Relaxed structures: MgZnO2

Films of MgZnO2 with (100) faces were cut to different thicknesses. Each has the bulk's composition, and bare surfaces. Indices refer to the conventional cell of the ordered crystal (P-4m2). On the cubic axes of the simpler crystal in which Mg and Zn aren't told apart, (100) is of the type {110}. The in-plane lattice was held at the bulk's, and all atoms relaxed.

MgZnO2 (P-4m2), relaxed in HSE06:
{"group": "P-4m2", "cell": {"a": 3.236, "c": 9.081}, "sites": [["Mg", "2g", 0, 0.5, 0.1252], ["O", "1b", 0.5, 0.5, 0], ["O", "1c", 0.5, 0.5, 0.5], ["O", "2e", 0, 0, 0.2481], ["Zn", "2g", 0, 0.5, 0.6256]]}

MgZnO2 (P-4m2), relaxed in r2SCAN+D3(BJ)-ATM:
{"group": "P-4m2", "cell": {"a": 3.224, "c": 9.027}, "sites": [["Mg", "2g", 0, 0.5, 0.1257], ["O", "1b", 0.5, 0.5, 0], ["O", "1c", 0.5, 0.5, 0.5], ["O", "2e", 0, 0, 0.2488], ["Zn", "2g", 0, 0.5, 0.6252]]}

The (100) surface of MgZnO2 (P-4m2), 4.9 Å film, relaxed in HSE06:
12
Lattice="3.2364 0 0 0 9.0803 0 0 0 16.2375" pbc="T T F"
O 1.618 4.597 6.493
O 1.618 0.125 6.576
Mg 0 1.045 6.626
Zn 0 5.501 6.696
O 0 2.332 8.119
Zn 1.618 3.43 8.119
O 0 6.858 8.119
Mg 1.618 7.986 8.119
Zn 0 5.501 9.541
Mg 0 1.045 9.611
O 1.618 0.125 9.662
O 1.618 4.597 9.745

The (100) surface of MgZnO2 (P-4m2), 4.9 Å film, relaxed in PBEsol:
12
Lattice="3.2375 0 0 0 9.0395 0 0 0 16.2375" pbc="T T F"
O 1.619 4.556 6.465
O 1.619 0.132 6.569
Mg 0 1.065 6.617
Zn 0 5.443 6.724
O 0 2.352 8.119
Zn 1.619 3.432 8.119
O 0 6.816 8.119
Mg 1.619 7.956 8.119
Zn 0 5.443 9.514
Mg 0 1.065 9.621
O 1.619 0.132 9.669
O 1.619 4.556 9.773

The (100) surface of MgZnO2 (P-4m2), 4.9 Å film, relaxed in r2SCAN:
12
Lattice="3.2325 0 0 0 9.0529 0 0 0 16.2375" pbc="T T F"
O 1.616 4.569 6.482
O 1.616 0.13 6.577
Mg 0 1.058 6.616
Zn 0 5.468 6.712
O 0 2.337 8.119
Zn 1.616 3.425 8.119
O 0 6.832 8.119
Mg 1.616 7.966 8.119
Zn 0 5.468 9.526
Mg 0 1.058 9.622
O 1.616 0.13 9.66
O 1.616 4.569 9.755

The (100) surface of MgZnO2 (P-4m2), 4.9 Å film, relaxed in r2SCAN+D3(BJ)-ATM:
12
Lattice="3.2247 0 0 0 9.0277 0 0 0 16.2375" pbc="T T F"
O 1.612 4.552 6.477
O 1.612 0.128 6.575
Mg 0 1.059 6.614
Zn 0 5.455 6.71
O 0 2.33 8.119
Zn 1.612 3.418 8.119
O 0 6.812 8.119
Mg 1.612 7.946 8.119
Zn 0 5.455 9.527
Mg 0 1.059 9.624
O 1.612 0.128 9.663
O 1.612 4.552 9.76

The (100) surface of MgZnO2 (P-4m2), 8.1 Å film, relaxed in HSE06:
20
Lattice="3.2364 0 0 0 9.0803 0 0 0 19.475" pbc="T T F"
O 1.618 4.545 6.509
O 1.618 0.151 6.576
Mg 0 1.066 6.63
Zn 0 5.445 6.748
O 0 2.296 8.141
Zn 1.618 3.409 8.128
O 0 6.853 8.086
Mg 1.618 7.974 8.054
Mg 0 1.124 9.737
O 1.618 4.597 9.737
Zn 0 5.742 9.737
O 1.618 9.064 9.737
O 0 2.296 11.334
Zn 1.618 3.409 11.347
O 0 6.853 11.389
Mg 1.618 7.974 11.421
Zn 0 5.445 12.727
Mg 0 1.066 12.845
O 1.618 0.151 12.899
O 1.618 4.545 12.966

The (100) surface of MgZnO2 (P-4m2), 8.1 Å film, relaxed in PBEsol:
20
Lattice="3.2375 0 0 0 9.0395 0 0 0 19.475" pbc="T T F"
O 1.619 4.485 6.492
O 1.619 0.172 6.565
Mg 0 1.103 6.613
Zn 0 5.367 6.79
Mg 1.619 7.939 8.035
Zn 1.619 3.401 8.149
O 0 6.811 8.076
O 0 2.307 8.154
Mg 0 1.114 9.737
O 1.619 4.598 9.737
Zn 0 5.734 9.737
O 1.619 9.01 9.737
O 0 2.307 11.321
Zn 1.619 3.401 11.326
O 0 6.811 11.399
Mg 1.619 7.939 11.44
Zn 0 5.367 12.685
O 1.619 0.172 12.91
Mg 0 1.103 12.862
O 1.619 4.485 12.983

The (100) surface of MgZnO2 (P-4m2), 8.1 Å film, relaxed in r2SCAN:
20
Lattice="3.2325 0 0 0 9.0529 0 0 0 19.475" pbc="T T F"
O 1.616 4.502 6.507
O 1.616 0.169 6.577
Mg 0 1.095 6.617
Zn 0 5.396 6.776
Mg 1.616 7.952 8.041
Zn 1.616 3.399 8.148
O 0 6.827 8.08
O 0 2.297 8.154
Mg 0 1.111 9.737
O 1.616 4.599 9.737
Zn 0 5.739 9.737
O 1.616 9.024 9.737
O 0 2.297 11.321
Zn 1.616 3.399 11.327
O 0 6.827 11.395
Mg 1.616 7.952 11.433
Zn 0 5.396 12.699
O 1.616 0.169 12.898
Mg 0 1.095 12.858
O 1.616 4.502 12.968

The (100) surface of MgZnO2 (P-4m2), 8.1 Å film, relaxed in r2SCAN+D3(BJ)-ATM:
20
Lattice="3.2247 0 0 0 9.0277 0 0 0 19.475" pbc="T T F"
O 1.612 4.478 6.506
O 1.612 0.172 6.577
Mg 0 1.101 6.618
Zn 0 5.377 6.779
Mg 1.612 7.932 8.04
O 0 6.808 8.078
O 0 2.29 8.161
Zn 1.612 3.391 8.156
Mg 0 1.104 9.737
O 1.612 4.592 9.737
Zn 0 5.73 9.737
O 1.612 8.994 9.737
O 0 2.29 11.314
Zn 1.612 3.391 11.319
O 0 6.808 11.397
Mg 1.612 7.932 11.435
Zn 0 5.377 12.696
O 1.612 0.172 12.898
Mg 0 1.101 12.857
O 1.612 4.478 12.969

The (100) surface of MgZnO2 (P-4m2), 11.3 Å film, relaxed in HSE06:
28
Lattice="3.2364 0 0 0 9.0803 0 0 0 22.7124" pbc="T T F"
O 1.618 4.552 6.509
O 1.618 0.133 6.574
Mg 0 1.048 6.627
Zn 0 5.449 6.755
O 0 2.291 8.127
Zn 1.618 3.402 8.114
O 0 6.844 8.105
Mg 1.618 7.964 8.058
O 1.618 0.004 9.728
Mg 0 1.141 9.738
O 1.618 4.566 9.743
Zn 0 5.708 9.757
O 0 2.263 11.356
Zn 1.618 3.412 11.356
O 0 6.855 11.356
Mg 1.618 7.97 11.356
O 1.618 0.004 12.984
Mg 0 1.141 12.975
O 1.618 4.566 12.97
Zn 0 5.708 12.955
O 0 2.291 14.585
Zn 1.618 3.402 14.598
O 0 6.844 14.608
Mg 1.618 7.964 14.655
Zn 0 5.449 15.957
O 1.618 0.133 16.139
Mg 0 1.048 16.085
O 1.618 4.552 16.203

The (100) surface of MgZnO2 (P-4m2), 11.3 Å film, relaxed in PBEsol:
28
Lattice="3.2375 0 0 0 9.0395 0 0 0 22.7124" pbc="T T F"
O 1.619 4.5 6.49
O 1.619 0.146 6.561
Mg 0 1.077 6.609
Zn 0 5.378 6.797
Mg 1.619 7.928 8.043
O 0 2.303 8.131
Zn 1.619 3.396 8.13
O 0 6.8 8.104
O 1.619 0.003 9.724
Mg 0 1.143 9.735
O 1.619 4.552 9.748
Zn 0 5.682 9.759
O 0 2.269 11.356
Zn 1.619 3.403 11.356
O 0 6.813 11.356
Mg 1.619 7.927 11.356
O 1.619 0.003 12.988
Mg 0 1.143 12.978
O 1.619 4.552 12.964
Zn 0 5.682 12.954
O 0 2.303 14.581
Zn 1.619 3.396 14.583
O 0 6.8 14.608
Mg 1.619 7.928 14.669
Zn 0 5.378 15.916
Mg 0 1.077 16.104
O 1.619 0.146 16.152
O 1.619 4.5 16.222

The (100) surface of MgZnO2 (P-4m2), 11.3 Å film, relaxed in r2SCAN:
28
Lattice="3.2325 0 0 0 9.0529 0 0 0 22.7124" pbc="T T F"
O 1.616 4.515 6.508
O 1.616 0.146 6.577
Mg 0 1.071 6.615
Zn 0 5.407 6.786
O 0 2.293 8.137
Zn 1.616 3.394 8.132
O 0 6.817 8.109
Mg 1.616 7.942 8.052
O 1.616 0.001 9.728
Mg 0 1.138 9.738
O 1.616 4.556 9.749
Zn 0 5.691 9.761
O 0 2.261 11.356
Zn 1.616 3.404 11.356
O 0 6.831 11.356
Mg 1.616 7.942 11.356
O 1.616 0.001 12.984
Mg 0 1.138 12.974
O 1.616 4.556 12.964
Zn 0 5.691 12.951
O 0 2.293 14.576
Zn 1.616 3.394 14.58
O 0 6.817 14.603
Mg 1.616 7.942 14.661
Zn 0 5.407 15.927
O 1.616 0.146 16.136
Mg 0 1.071 16.097
O 1.616 4.515 16.204

The (100) surface of MgZnO2 (P-4m2), 11.3 Å film, relaxed in r2SCAN+D3(BJ)-ATM:
28
Lattice="3.2247 0 0 0 9.0277 0 0 0 22.7124" pbc="T T F"
O 1.612 4.494 6.51
O 1.612 0.146 6.58
Mg 0 1.075 6.62
Zn 0 5.39 6.791
O 0 2.286 8.145
Zn 1.612 3.386 8.141
O 0 6.798 8.113
Mg 1.612 7.922 8.056
O 1.612 0 9.731
Mg 0 1.134 9.742
O 1.612 4.545 9.753
Zn 0 5.678 9.764
O 0 2.253 11.356
Zn 1.612 3.394 11.356
O 0 6.814 11.356
Mg 1.612 7.921 11.356
Zn 0 5.678 12.948
O 1.612 0 12.982
Mg 0 1.134 12.971
O 1.612 4.545 12.959
O 0 2.286 14.567
Zn 1.612 3.386 14.571
O 0 6.798 14.6
Mg 1.612 7.922 14.657
Zn 0 5.39 15.921
O 1.612 0.146 16.133
Mg 0 1.075 16.093
O 1.612 4.494 16.202

The (100) surface of MgZnO2 (P-4m2), 14.6 Å film, relaxed in HSE06:
36
Lattice="3.2364 0 0 0 9.0803 0 0 0 25.9499" pbc="T T F"
O 1.618 4.549 6.51
O 1.618 0.129 6.574
Mg 0 1.044 6.627
Zn 0 5.446 6.758
O 0 2.287 8.127
Zn 1.618 3.399 8.115
O 0 6.84 8.107
Mg 1.618 7.96 8.057
Mg 0 1.136 9.736
O 1.618 4.565 9.742
O 1.618 9.079 9.728
Zn 0 5.707 9.763
O 0 2.262 11.351
Zn 1.618 3.409 11.351
O 0 6.847 11.367
Mg 1.618 7.962 11.354
O 1.618 0.018 12.975
Mg 0 1.153 12.975
O 1.618 4.547 12.975
Zn 0 5.688 12.975
O 0 2.262 14.599
Zn 1.618 3.409 14.599
O 0 6.847 14.583
Mg 1.618 7.962 14.596
Mg 0 1.136 16.214
O 1.618 4.565 16.208
Zn 0 5.707 16.187
O 1.618 9.079 16.221
O 0 2.287 17.823
Zn 1.618 3.399 17.835
O 0 6.84 17.843
Mg 1.618 7.96 17.893
Zn 0 5.446 19.192
Mg 0 1.044 19.323
O 1.618 0.129 19.376
O 1.618 4.549 19.44

The (100) surface of MgZnO2 (P-4m2), 14.6 Å film, relaxed in PBEsol:
36
Lattice="3.2375 0 0 0 9.0395 0 0 0 25.9499" pbc="T T F"
O 1.619 4.496 6.492
O 1.619 0.142 6.56
Mg 0 1.074 6.608
Zn 0 5.373 6.8
Mg 1.619 7.923 8.041
O 0 2.298 8.131
Zn 1.619 3.392 8.131
O 0 6.796 8.106
Mg 0 1.136 9.732
O 1.619 4.552 9.747
O 1.619 9.034 9.724
Zn 0 5.683 9.765
O 0 2.269 11.347
Zn 1.619 3.401 11.351
O 0 6.802 11.371
Mg 1.619 7.918 11.354
O 1.619 0.021 12.975
Mg 0 1.161 12.975
O 1.619 4.525 12.975
Zn 0 5.652 12.975
O 0 2.269 14.603
Zn 1.619 3.401 14.599
O 0 6.802 14.579
Mg 1.619 7.918 14.596
Mg 0 1.136 16.218
O 1.619 4.552 16.203
Zn 0 5.683 16.185
O 1.619 9.034 16.226
O 0 2.298 17.819
Zn 1.619 3.392 17.819
O 0 6.796 17.844
Mg 1.619 7.923 17.909
Zn 0 5.373 19.15
Mg 0 1.074 19.342
O 1.619 0.142 19.39
O 1.619 4.496 19.458

The (100) surface of MgZnO2 (P-4m2), 14.6 Å film, relaxed in r2SCAN:
36
Lattice="3.2325 0 0 0 9.0529 0 0 0 25.9499" pbc="T T F"
O 1.616 4.512 6.512
O 1.616 0.142 6.579
Mg 0 1.068 6.617
Zn 0 5.402 6.791
O 0 2.289 8.139
Zn 1.616 3.391 8.136
O 0 6.814 8.113
Mg 1.616 7.937 8.052
Mg 0 1.132 9.739
O 1.616 9.047 9.73
O 1.616 4.557 9.75
Zn 0 5.692 9.77
O 0 2.262 11.35
Zn 1.616 3.402 11.353
O 0 6.82 11.373
Mg 1.616 7.934 11.357
O 1.616 0.02 12.975
Mg 0 1.156 12.975
O 1.616 4.531 12.975
Zn 0 5.664 12.975
O 0 2.262 14.599
Zn 1.616 3.402 14.597
O 0 6.82 14.577
Mg 1.616 7.934 14.593
Mg 0 1.132 16.211
O 1.616 4.557 16.2
Zn 0 5.692 16.18
O 1.616 9.047 16.219
O 0 2.289 17.811
Zn 1.616 3.391 17.814
O 0 6.814 17.836
Mg 1.616 7.937 17.897
Zn 0 5.402 19.159
Mg 0 1.068 19.333
O 1.616 0.142 19.371
O 1.616 4.512 19.438

The (100) surface of MgZnO2 (P-4m2), 14.6 Å film, relaxed in r2SCAN+D3(BJ)-ATM:
36
Lattice="3.2247 0 0 0 9.0277 0 0 0 25.9499" pbc="T T F"
O 1.612 4.49 6.517
O 1.612 0.143 6.586
Mg 0 1.072 6.625
Zn 0 5.385 6.8
Zn 1.612 3.382 8.149
O 0 6.794 8.121
Mg 1.612 7.917 8.06
O 0 2.282 8.152
Mg 0 1.127 9.746
O 1.612 9.02 9.737
O 1.612 4.546 9.758
Zn 0 5.679 9.777
O 0 2.254 11.354
Zn 1.612 3.392 11.356
O 0 6.803 11.377
Mg 1.612 7.913 11.361
O 1.612 0.021 12.975
Mg 0 1.153 12.975
O 1.612 4.518 12.975
Zn 0 5.648 12.975
O 0 2.254 14.596
Zn 1.612 3.392 14.594
O 0 6.803 14.573
Mg 1.612 7.913 14.589
Mg 0 1.127 16.204
O 1.612 4.546 16.192
Zn 0 5.679 16.173
O 1.612 9.02 16.213
O 0 2.282 17.798
Zn 1.612 3.382 17.801
O 0 6.794 17.829
Mg 1.612 7.917 17.89
Zn 0 5.385 19.149
Mg 0 1.072 19.325
O 1.612 0.143 19.364
O 1.612 4.49 19.433
